Relaxed structures: NaAlSi

In NaAlSi, every Al atom was replaced by Cd or Sn. Each began in the structure of NaAlSi, and the atoms and the lattice relaxed within its symmetry.

NaCdSi (P4/nmm), relaxed in LDA (VASP):
{"group": "P4/nmm", "origin": 2, "cell": {"a": 4.207, "c": 7.324}, "sites": [["Cd", "2a", 0.25, 0.75, 0], ["Na", "2c", 0.25, 0.25, 0.3571], ["Si", "2c", 0.25, 0.25, 0.7665]]}

NaCdSi (P4/nmm), relaxed in r2SCAN (our DFT code):
{"group": "P4/nmm", "origin": 2, "cell": {"a": 4.29, "c": 7.493}, "sites": [["Cd", "2a", 0.25, 0.75, 0], ["Na", "2c", 0.25, 0.25, 0.358], ["Si", "2c", 0.25, 0.25, 0.7697]]}

NaSnSi (P4/nmm), relaxed in LDA (VASP):
{"group": "P4/nmm", "origin": 2, "cell": {"a": 4.738, "c": 6.785}, "sites": [["Na", "2c", 0.25, 0.25, 0.3558], ["Si", "2c", 0.25, 0.25, 0.787], ["Sn", "2a", 0.25, 0.75, 0]]}

NaSnSi (P4/nmm), relaxed in r2SCAN (our DFT code):
{"group": "P4/nmm", "origin": 2, "cell": {"a": 4.822, "c": 6.836}, "sites": [["Na", "2c", 0.25, 0.25, 0.3553], ["Si", "2c", 0.25, 0.25, 0.7943], ["Sn", "2a", 0.25, 0.75, 0]]}

NaSnSi (P4/nmm), held on the lattice of NaAlSi, relaxed in PBEsol (our DFT code):
{"group": "P4/nmm", "origin": 2, "cell": {"a": 4.106, "c": 7.302}, "sites": [["Na", "2c", 0.25, 0.25, 0.3654], ["Si", "2c", 0.25, 0.25, 0.7504], ["Sn", "2a", 0.25, 0.75, 0]]}

NaSnSi (P4/nmm), held on the lattice of NaAlSi, relaxed in LDA (VASP):
{"group": "P4/nmm", "origin": 2, "cell": {"a": 4.072, "c": 7.189}, "sites": [["Na", "2c", 0.25, 0.25, 0.3622], ["Si", "2c", 0.25, 0.25, 0.744], ["Sn", "2a", 0.25, 0.75, 0]]}

NaSnSi (P4/nmm), held on the lattice of NaAlSi, relaxed in r2SCAN (our DFT code):
{"group": "P4/nmm", "origin": 2, "cell": {"a": 4.111, "c": 7.32}, "sites": [["Na", "2c", 0.25, 0.25, 0.3655], ["Si", "2c", 0.25, 0.25, 0.7518], ["Sn", "2a", 0.25, 0.75, 0]]}
